Computed properties of NaScSn2O6 (R3)

NaScSn2O6 was derived from NaScPb2O6 (R3) by replacing Pb by Sn.

We optimised the atoms and lattice with plane-wave PBEsol in VASP, keeping the symmetry. We then ran r2SCAN (GPAW) on the result. For comparison we relaxed it with the hybrid HSE06 (VASP) and the machine-learned potential SevenNet-l3i5+D3(BJ).

Computing times, on virtual CPUs of a shared AMD EPYC server
Method | k-points | One run
PBEsol (VASP) | 5×5×5 | not given
r2SCAN (GPAW) | 5×5×5 | 9.4 min on 8 CPUs
TASK (VASP) | 5×5×5 | not given
DD-r2SCANH (VASP) | 3×3×3 | not given
HSE06 (VASP) | 3×3×3 | not given
SevenNet-l3i5+D3(BJ) | n/a | 1 s on 1 CPU
One run is the wall time to compute the 10-atom cell from scratch, at fixed geometry with those k-points, plus any analysis of its bands, orbitals and charges, which differs between methods. One run of DD-r2SCANH (VASP) leaves out the run for its permittivity. Semilocal runs correct the energies, forces and stresses of HSE06 (VASP) for a coarse k-mesh, and a single run's time leaves them out.

The HSE06 k-mesh is coarse, which can put its gap about 0.05 eV off.

The crystal is trigonal (R3). Its primitive cell in POSCAR format:
NaScSn2O6
1.0
2.7188 1.5697 4.7317
-2.7188 1.5697 4.7317
0 -3.1394 4.7317
O Na Sc Sn
6 1 1 2
Direct
0.1778 0.5558 0.8973
0.5558 0.8973 0.1778
0.8973 0.1778 0.5558
0.4354 0.0812 0.6367
0.0812 0.6367 0.4354
0.6367 0.4354 0.0812
0.0089 0.0089 0.0089
0.4918 0.4918 0.4918
0.7847 0.7847 0.7847
0.2816 0.2816 0.2816

Na has 6 O at 2.26 to 2.52 Å; Sc has 6 O at 2.09 to 2.16 Å; Sn has 6 O at 2.03 to 2.14 Å.

Property | PBEsol | HSE06 | SevenNet-l3i5+D3(BJ) | r2SCAN
Band gap (eV) | 2.33 | 4.04 | n/a | 2.99
Formation energy (eV/atom) | −2.210 | −2.211 | −2.209 | n/a
Volume per atom (Å³) | 12.12 | 12.04 | 12.25 | n/a
Mean static permittivity | 12.3 | n/a | n/a | n/a
Bulk modulus (GPa) | 147 | n/a | 141 | n/a
Harmonic-mean electron mass (m_e) | 0.389 | 0.376 | n/a | 0.396

In PBEsol the gap is indirect; the valence edge is mainly O p; the conduction edge is mainly Sn s, O p and O s.

At 0 K, PBEsol finds no imaginary vibration at the zone centre.